Relaxed structures: HfZr2S4Se2

One point defect at a time was put into HfZr2S4Se2: Se vacancy; Zr-on-Hf antisite. The perfect cell has 63 atoms. Its lattice was held, and the atoms relaxed.

A neutral Se vacancy in HfZr2S4Se2 (P-3m1), 63-atom cell, spin-polarized, relaxed in r2SCAN+D3(BJ):
{"group": "P3", "cell": {"a": 9.775, "c": 17.89}, "sites": [["Hf", "1a", 0, 0, 0.0006], ["Hf", "3d", 0.1429, 0.7143, 0.0002], ["Hf", "3d", 0.4288, 0.1428, 0.0005], ["S", "1b", "1/3", "2/3", 0.0788], ["S", "1b", "1/3", "2/3", 0.7529], ["S", "1c", "2/3", "1/3", 0.2449], ["S", "1c", "2/3", "1/3", 0.9219], ["S", "3d", 0.0478, 0.2383, 0.0789], ["S", "3d", 0.0608, 0.2353, 0.7582], ["S", "3d", 0.0951, 0.4762, 0.9216], ["S", "3d", 0.0956, 0.4764, 0.2452], ["S", "3d", 0.2383, 0.1909, 0.245], ["S", "3d", 0.2383, 0.1903, 0.9219], ["S", "3d", 0.476, 0.3809, 0.079], ["S", "3d", 0.4849, 0.3785, 0.7511], ["Se", "1b", "1/3", "2/3", 0.4151], ["Se", "3d", 0.0475, 0.2378, 0.4146], ["Se", "3d", 0.09, 0.4683, 0.5838], ["Se", "3d", 0.2488, 0.189, 0.5832], ["Se", "3d", 0.4768, 0.3809, 0.4148], ["Zr", "1a", 0, 0, 0.3234], ["Zr", "1a", 0, 0, 0.6687], ["Zr", "3d", 0.1341, 0.7001, 0.6731], ["Zr", "3d", 0.1428, 0.7142, 0.3239], ["Zr", "3d", 0.3967, 0.1169, 0.6852], ["Zr", "3d", 0.4283, 0.1427, 0.3231]]}

A neutral Se vacancy in HfZr2S4Se2 (P-3m1), 63-atom cell, spin-polarized, relaxed in rVV10 (doubtful):
{"group": "P3", "cell": {"a": 9.87, "c": 17.861}, "sites": [["Hf", "1a", 0, 0, 0.0008], ["Hf", "3d", 0.1429, 0.7142, 0.0003], ["Hf", "3d", 0.4288, 0.1428, 0.0005], ["S", "1b", "1/3", "2/3", 0.0801], ["S", "1b", "1/3", "2/3", 0.7549], ["S", "1c", "2/3", "1/3", 0.2433], ["S", "1c", "2/3", "1/3", 0.9207], ["S", "3d", 0.0478, 0.2383, 0.0802], ["S", "3d", 0.0594, 0.2354, 0.7597], ["S", "3d", 0.0951, 0.4763, 0.9204], ["S", "3d", 0.0956, 0.4763, 0.2437], ["S", "3d", 0.2382, 0.1904, 0.9207], ["S", "3d", 0.2384, 0.1909, 0.2434], ["S", "3d", 0.476, 0.3809, 0.0802], ["S", "3d", 0.4844, 0.3788, 0.7529], ["Se", "1b", "1/3", "2/3", 0.4165], ["Se", "3d", 0.0475, 0.2378, 0.4159], ["Se", "3d", 0.0895, 0.4684, 0.5822], ["Se", "3d", 0.2484, 0.1886, 0.5817], ["Se", "3d", 0.4769, 0.3809, 0.4162], ["Zr", "1a", 0, 0, 0.3225], ["Zr", "1a", 0, 0, 0.6694], ["Zr", "3d", 0.1342, 0.6999, 0.6735], ["Zr", "3d", 0.1427, 0.7141, 0.3231], ["Zr", "3d", 0.3976, 0.1179, 0.6858], ["Zr", "3d", 0.4282, 0.1427, 0.3223]]}

A neutral Zr-on-Hf antisite in HfZr2S4Se2 (P-3m1), 63-atom cell, relaxed in r2SCAN+D3(BJ):
{"group": "P-3", "cell": {"a": 9.775, "c": 17.89}, "sites": [["Hf", "6g", 0.143, 0.714, 0.9999], ["S", "2d", "1/3", "2/3", 0.0787], ["S", "2d", "1/3", "2/3", 0.7544], ["S", "6g", 0.0476, 0.2381, 0.7545], ["S", "6g", 0.0482, 0.2404, 0.0789], ["S", "6g", 0.0952, 0.4762, 0.2456], ["S", "6g", 0.0953, 0.476, 0.9213], ["Se", "2d", "1/3", "2/3", 0.4152], ["Se", "6g", 0.0476, 0.2381, 0.4151], ["Se", "6g", 0.0952, 0.4762, 0.5849], ["Zr", "1a", 0, 0, 0], ["Zr", "2c", 0, 0, 0.324], ["Zr", "6g", 0.1429, 0.7143, 0.676], ["Zr", "6g", 0.1429, 0.7143, 0.324]]}

A neutral Zr-on-Hf antisite in HfZr2S4Se2 (P-3m1), 63-atom cell, relaxed in rVV10:
{"group": "P-3", "cell": {"a": 9.87, "c": 17.861}, "sites": [["Hf", "6g", 0.143, 0.7141, 0], ["S", "2d", "1/3", "2/3", 0.0799], ["S", "2d", "1/3", "2/3", 0.7561], ["S", "6g", 0.0476, 0.2381, 0.7561], ["S", "6g", 0.0481, 0.2401, 0.0801], ["S", "6g", 0.0952, 0.4762, 0.2439], ["S", "6g", 0.0953, 0.476, 0.9201], ["Se", "2d", "1/3", "2/3", 0.4165], ["Se", "6g", 0.0476, 0.2381, 0.4165], ["Se", "6g", 0.0952, 0.4762, 0.5835], ["Zr", "1a", 0, 0, 0], ["Zr", "2c", 0, 0, 0.3231], ["Zr", "6g", 0.1429, 0.7143, 0.6769], ["Zr", "6g", 0.1429, 0.7143, 0.3231]]}
